Crystal record: Y5Si3Ge (P63/mcm)

Y5Si3Ge was modelled from Y5Si3C (P63/mcm) by replacing C by Ge.

How was it computed?
PBE: plane-wave DFT, gave the structure
PET-MAD-S 1.6: machine-learned potential, relaxed for itself
r2SCAN: meta-GGA DFT, relaxed for itself

Computing times, on virtual CPUs of a shared Intel Xeon (Granite Rapids) server
Method | k-points | One run
PBE | 5×5×5 | 1.9 min on 2 CPUs
r2SCAN | 5×5×5 | 82 s on 2 CPUs
HSEsol | 3×3×3 | 97 s on 12 CPUs
PET-MAD-S 1.6 | n/a | under 1 s on 1 CPU
One run is the wall time to compute the 18-atom cell from scratch, at fixed geometry with those k-points, plus any analysis of its bands, orbitals and charges, which differs between methods.

Where are the atoms?
data_Y5Si3Ge
_symmetry_space_group_name_H-M 'P63/mcm'
_symmetry_Int_Tables_number 193
_cell_length_a 8.76
_cell_length_b 8.76
_cell_length_c 6.346
_cell_angle_alpha 90
_cell_angle_beta 90
_cell_angle_gamma 120
loop_
_atom_site_label
_atom_site_fract_x
_atom_site_fract_y
_atom_site_fract_z
Ge1 0 0 0
Si1 0 0.3906 0.25
Y1 0.3333 0.6667 0
Y2 0 0.7352 0.25

What does the calculation predict?
Formation energy (eV/atom): PBE gives −0.689, PET-MAD-S 1.6 gives −0.771, r2SCAN gives −0.760
Volume per atom (Å³): PBE gives 23.43, PET-MAD-S 1.6 gives 23.75, r2SCAN gives 23.55
Bulk modulus (GPa): PBE gives 72, PET-MAD-S 1.6 gives 63
Shear modulus (GPa): PBE gives 40, PET-MAD-S 1.6 gives 42
Debye temperature from elasticity (K): PBE gives 337, PET-MAD-S 1.6 gives 344
Highest TO phonon at Γ (cm⁻¹): PBE gives 254, PET-MAD-S 1.6 gives 259

It has no band gap in PBE.

What is known of its stability?
At 0 K, PBE finds no imaginary vibration at the zone centre.